Relaxed structures: Ga2AlSb3

One point defect at a time was put into Ga2AlSb3: Al-on-Ga antisite (site 2 of 3); Sb vacancy (site 1 of 4); Ga-on-Sb antisite (site 1 of 4). The perfect cell has 24 atoms. Its lattice was held, and the atoms relaxed.

A neutral Al-on-Ga antisite (site 2 of 3) in Ga2AlSb3 (Pmm2), 24-atom cell, relaxed in r2SCAN:
{"group": "Amm2", "cell": {"a": 13.063, "b": 8.7, "c": 12.271}, "sites": [["Al", "2a", 0, 0, 0.9996], ["Al", "4c", 0.3329, 0, 0.5002], ["Al", "4c", 0.3333, 0, 0.0001], ["Ga", "2a", 0, 0, 0.4999], ["Ga", "4e", 0.5, 0.25, 0.2501], ["Ga", "8f", 0.1662, 0.2499, 0.75], ["Sb", "2b", 0.5, 0, 0.3747], ["Sb", "2b", 0.5, 0, 0.8746], ["Sb", "4c", 0.1658, 0, 0.3746], ["Sb", "4c", 0.1667, 0, 0.8744], ["Sb", "4d", 0, 0.2492, 0.6248], ["Sb", "8f", 0.3332, 0.2499, 0.1257]]}

A neutral Al-on-Ga antisite (site 2 of 3) in Ga2AlSb3 (Pmm2), 24-atom cell, relaxed in PBEsol:
{"group": "Amm2", "cell": {"a": 13.02, "b": 8.676, "c": 12.216}, "sites": [["Al", "2a", 0, 0, 0.9997], ["Al", "4c", 0.3329, 0, 0.5002], ["Al", "4c", 0.3333, 0, 0.0002], ["Ga", "2a", 0, 0, 0.5], ["Ga", "4e", 0.5, 0.25, 0.2501], ["Ga", "8f", 0.1662, 0.2499, 0.75], ["Sb", "2b", 0.5, 0, 0.3745], ["Sb", "2b", 0.5, 0, 0.8744], ["Sb", "4c", 0.1656, 0, 0.3745], ["Sb", "4c", 0.1667, 0, 0.8743], ["Sb", "4d", 0, 0.249, 0.6248], ["Sb", "8f", 0.3332, 0.2499, 0.1258]]}

A neutral Sb vacancy (site 1 of 4) in Ga2AlSb3 (Pmm2), 24-atom cell, relaxed in r2SCAN:
23
Lattice="-4.35 0 -6.1354 4.35 0 -6.1354 0 -13.0635 0" pbc="T T T"
Sb 0.006 -2.164 -10.776
Sb 0.068 -10.93 -10.7
Sb 0.055 -6.517 -10.72
Ga 2.175 -10.384 -8.911
Ga 2.175 -7.024 -8.929
Sb 2.175 -12.936 -7.752
Sb -2.175 -8.714 -7.797
Sb 2.175 -4.448 -7.772
Sb -2.175 -4.349 -7.719
Sb -2.175 -0.002 -7.697
Al 0.019 -4.349 -6.195
Ga 0.02 -0.004 -6.191
Al -4.137 -8.726 -5.997
Al -0.213 -8.726 -5.997
Sb -0.068 -10.93 -4.565
Sb -0.055 -6.517 -4.585
Sb -0.006 -2.164 -4.64
Ga 2.175 -10.934 -3.156
Ga 2.175 -6.498 -3.158
Ga -2.175 -2.153 -3.075
Ga 2.175 -2.165 -3.122
Al -0.019 -4.349 -0.059
Ga -0.02 -0.004 -0.055

A neutral Sb vacancy (site 1 of 4) in Ga2AlSb3 (Pmm2), 24-atom cell, relaxed in PBEsol:
23
Lattice="-4.3378 0 -6.1079 4.3378 0 -6.1079 0 -13.0199 0" pbc="T T T"
Sb 0.024 -6.561 -10.704
Sb 0.011 -2.157 -10.701
Sb 0.078 -10.853 -10.625
Ga 2.169 -2.125 -9.11
Ga 2.169 -7.036 -9.019
Ga 2.169 -10.229 -8.877
Sb 2.169 -12.795 -7.671
Sb -2.169 -8.694 -7.72
Sb 2.169 -4.497 -7.724
Sb -2.169 -4.35 -7.678
Sb -2.169 -13.009 -7.647
Ga 0.001 -13 -6.12
Al -4.321 -8.735 -6.114
Al -0.017 -8.735 -6.114
Al 0.01 -4.352 -6.142
Sb -0.024 -6.561 -4.596
Sb -0.011 -2.157 -4.593
Sb -0.078 -10.853 -4.517
Ga 2.169 -10.875 -3.128
Ga 2.169 -6.509 -3.125
Ga 2.169 -2.157 -3.083
Ga -0.001 -13 -0.012
Al -0.01 -4.352 -0.034

A neutral Ga-on-Sb antisite (site 1 of 4) in Ga2AlSb3 (Pmm2), 24-atom cell, spin-polarized, relaxed in r2SCAN:
24
Lattice="-4.35 0 -6.1354 4.35 0 -6.1354 0 -13.0635 0" pbc="T T T"
Ga -0.002 -13.048 -12.257
Sb 0.019 -10.865 -10.735
Sb 0.02 -6.565 -10.739
Sb 0 -2.165 -10.734
Ga -2.175 -2.166 -9.19
Ga 2.175 -2.167 -9.19
Ga 2.175 -10.753 -9.081
Ga 2.175 -6.677 -9.085
Sb -2.175 -13.048 -7.665
Sb 2.175 -13.036 -7.68
Sb -2.175 -8.712 -7.689
Ga 2.175 -8.713 -7.691
Sb -2.175 -4.367 -7.688
Sb 2.175 -4.378 -7.699
Al 0.074 -8.714 -6.206
Al 4.276 -8.714 -6.206
Ga 0.002 -13.048 -6.121
Al 0.001 -4.364 -6.133
Al 4.349 -4.364 -6.133
Sb -0.019 -10.865 -4.6
Sb -0.02 -6.565 -4.604
Sb 0 -2.165 -4.599
Ga 2.175 -10.883 -3.097
Ga 2.175 -6.547 -3.104

A neutral Ga-on-Sb antisite (site 1 of 4) in Ga2AlSb3 (Pmm2), 24-atom cell, spin-polarized, relaxed in PBEsol:
24
Lattice="-4.3378 0 -6.1079 4.3378 0 -6.1079 0 -13.0199 0" pbc="T T T"
Ga -0.004 -13.002 -12.204
Sb 0.023 -10.829 -10.684
Sb 0.025 -6.545 -10.685
Sb -0.002 -2.155 -10.685
Ga 2.169 -2.159 -9.153
Ga -2.169 -2.158 -9.146
Ga 2.169 -10.715 -9.043
Ga 2.169 -6.658 -9.044
Ga 2.169 -8.686 -7.659
Sb -2.169 -4.354 -7.654
Sb 2.169 -4.364 -7.672
Sb -2.169 -13.002 -7.628
Sb 2.169 -12.992 -7.649
Sb -2.169 -8.683 -7.648
Al 0.084 -8.685 -6.182
Al 4.254 -8.685 -6.182
Ga 0.004 -13.002 -6.096
Al 0.003 -4.351 -6.105
Al 4.335 -4.351 -6.105
Sb -0.023 -10.829 -4.576
Sb -0.025 -6.545 -4.577
Sb 0.002 -2.155 -4.577
Ga 2.169 -10.845 -3.084
Ga 2.169 -6.527 -3.091
